Relaxed structures: Ni4SiGe3

In Ni4SiGe3 at 6 GPa, every Ni atom was replaced by Ru or Pt. Each began in the structure of Ni4SiGe3, and the atoms and the lattice relaxed at 6 GPa within its symmetry.

Ru4SiGe3 (Pm), at 6 GPa, relaxed in PBEsol (VASP):
{"group": "Pm", "cell": {"a": 5.864, "b": 2.961, "c": 6.365, "beta": 90.25}, "sites": [["Ge", "1a", 0.1859, 0, 0.5519], ["Ge", "1a", 0.6878, 0, 0.9479], ["Ge", "1b", 0.309, 0.5, 0.0535], ["Ru", "1a", 0.0058, 0, 0.1998], ["Ru", "1a", 0.5167, 0, 0.3103], ["Ru", "1b", 0.4942, 0.5, 0.6895], ["Ru", "1b", 0.987, 0.5, 0.8009], ["Si", "1b", 0.8136, 0.5, 0.4462]]}

Pt4SiGe3 (Pm), at 6 GPa, relaxed in PBEsol (VASP):
{"group": "Pm", "cell": {"a": 5.65, "b": 3.641, "c": 5.974, "beta": 90.17}, "sites": [["Ge", "1a", 0.1819, 0, 0.4131], ["Ge", "1a", 0.68, 0, 0.0889], ["Ge", "1b", 0.317, 0.5, 0.912], ["Pt", "1a", 0.5105, 0, 0.6874], ["Pt", "1a", 0.9966, 0, 0.8014], ["Pt", "1b", 0.5018, 0.5, 0.3183], ["Pt", "1b", 0.9943, 0.5, 0.1926], ["Si", "1b", 0.8179, 0.5, 0.5863]]}
